Relaxed structures: ScTaO4

In ScTaO4, one Ta atom in 4 was replaced by Nb or Hf. All runs used one cell of 24 atoms, in which the atoms and the lattice relaxed.

Nb substituting for Ta in ScTaO4 (Pc), 1 in 4, relaxed in PBEsol (VASP):
24
Lattice="4.1627 -0.0024 5.09 -5.0074 5.0732 -0.0185 -5.0076 -5.0734 -0.0137" pbc="T T T"
O -7.319 0.041 0.063
O -2.309 0.031 0.086
O -5.449 3.064 0.847
O -5.451 -2.004 0.851
Ta -3.793 4.015 1.049
Ta -3.788 -1.063 1.055
Sc -6.638 1.487 1.458
Sc -1.625 1.485 1.464
O -4.874 0.434 1.7
O 0.13 0.434 1.709
O -3.235 -2.473 2.392
O -3.236 2.589 2.395
O -7.747 -0.04 2.601
O -2.729 -0.034 2.62
O -0.865 -3.069 3.406
O -0.852 2 3.404
Ta -4.214 1.059 3.586
Nb 0.777 1.053 3.612
Sc -2.056 -1.492 4.007
Sc -2.055 3.593 4.009
O -5.297 -0.441 4.235
O -0.289 -0.438 4.249
O 1.343 -2.592 4.948
O 1.345 2.477 4.945

Hf substituting for Ta in ScTaO4 (Pc), 1 in 4, relaxed in PBEsol (VASP):
24
Lattice="4.1997 0.0102 5.0967 -5.0695 5.0548 0.0085 -5.0842 -5.069 -0.0001" pbc="T T T"
O -7.436 0.047 0.083
O -2.344 0.003 0.122
O -5.475 2.972 0.827
O -5.471 -2.087 0.857
Ta -3.83 -1.044 1.063
Ta -3.814 3.992 1.068
Sc -6.736 1.472 1.493
Sc -1.664 1.476 1.498
O 0.066 0.34 1.714
O -4.996 0.365 1.771
O -3.247 -2.456 2.398
O -3.348 2.558 2.433
O -7.829 -0.084 2.591
O -2.808 -0.016 2.654
O -0.875 -3.022 3.399
O -0.919 2.084 3.362
Ta -4.27 1.068 3.628
Hf 0.827 1.083 3.599
Sc -2.1 3.588 4.038
Sc -2.092 -1.467 4.056
O -5.42 -0.386 4.298
O -0.38 -0.391 4.343
O 1.337 -2.566 4.961
O 1.388 2.547 5.014
